Relaxed structures: SnGeSi2O8

In SnGeSi2O8, every Sn atom was replaced by Zr, Hf or Pb. Each began in the structure of SnGeSi2O8, and the atoms and the lattice relaxed within its symmetry.

HfGeSi2O8 (C2), relaxed in r2SCAN (VASP) (doubtful):
{"group": "C2", "cell": {"a": 7.382, "b": 7.348, "c": 7.289, "beta": 90.97}, "sites": [["Ge", "2a", 0, 0.6899, 0], ["Hf", "2b", 0, 0.3119, 0.5], ["O", "4c", 0.0566, 0.1708, 0.7169], ["O", "4c", 0.0656, 0.8225, 0.8151], ["O", "4c", 0.178, 0.5468, 0.063], ["O", "4c", 0.2009, 0.4588, 0.4197], ["Si", "4c", 0.1867, 0.0003, 0.7651]]}

PbGeSi2O8 (C2), relaxed in r2SCAN (VASP):
{"group": "C2", "cell": {"a": 6.976, "b": 6.987, "c": 7.359, "beta": 90.23}, "sites": [["Ge", "2a", 0, 0.3283, 0], ["O", "4c", 0.0281, 0.814, 0.2489], ["O", "4c", 0.0475, 0.1938, 0.1944], ["O", "4c", 0.1918, 0.4749, 0.9442], ["O", "4c", 0.2232, 0.5084, 0.5712], ["Pb", "2b", 0, 0.6906, 0.5], ["Si", "4c", 0.17, 0.9995, 0.2312]]}
